Triclinic Mg2PbGePAs3 from first principles

This crystal was built from Mg2Sn2PAs3 (C2) by replacing 50% of the Sn by Pb in an ordered pattern, then replacing Sn by Ge.

The geometry is from HSE06 (our DFT code, 420 eV cutoff). Values from r2SCAN (our DFT code) and the machine-learned potential PET-OMAD-S follow a separate relaxation.

Computing times, on virtual CPUs of a shared AMD EPYC server
Method | k-points | One run
HSE06 (our DFT code) | 3×3×3 | 2.7 min on 1 CPU
r2SCAN (our DFT code) | 5×5×5 | 3.1 min on 1 CPU
r2SCAN+rVV10 (VASP) | 5×5×5 | not given
TASK (VASP) | 5×5×5 | not given
HISS (our DFT code) | 3×3×3 | 2.2 min on 1 CPU
PET-OMAD-S | n/a | under 1 s on 1 CPU
One run is the wall time to compute the 8-atom cell from scratch, at fixed geometry with those k-points, plus any analysis of its bands, orbitals and charges, which differs between methods. Semilocal runs correct the energies, forces and stresses of HSE06 (our DFT code) and HISS (our DFT code) for a coarse k-mesh, and a single run's time leaves them out.

Spin-orbit coupling is left out of the properties listed below, though the crystal holds Pb. The formation energy's elemental references include orthorhombic P. The HSE06 k-mesh is coarse, which can put its gap about 0.05 eV off.

The crystal is triclinic (P1). Its primitive cell in POSCAR format:
Mg2PbGePAs3
1.0
6.5241 -3.0212 -0.0245
6.5142 2.9994 -0.0191
-2.6914 0.0092 5.3368
Mg P As Pb Ge
2 1 3 1 1
Direct
0.1199 0.1194 0.8621
0.8773 0.8795 0.1377
0.2488 0.7346 0.5112
0.724 0.259 0.971
0.0215 0.496 0.7545
0.4772 0.0397 0.263
0.6144 0.6355 0.3785
0.3631 0.3901 0.622

Property | HSE06 | r2SCAN | PET-OMAD-S
Band gap (eV) | 1.13 | 0.82 | n/a
Formation energy (eV/atom) | −0.283 | −0.312 | −0.151
Volume per atom (Å³) | 26.14 | 26.18 | 26.02
Bulk modulus (GPa) | n/a | n/a | 51
Harmonic-mean electron mass (m_e) | n/a | 0.092 | n/a
Harmonic-mean hole mass (m_e) | n/a | 0.24 | n/a

In HSE06 the gap is direct. LDA in the program GPAW disagrees on the band gap, giving 0.34 eV. Local-orbital WC in the program GPAW disagrees on the band gap, giving 0.39 eV.

At 0 K, HSE06 finds no imaginary vibration at the zone centre.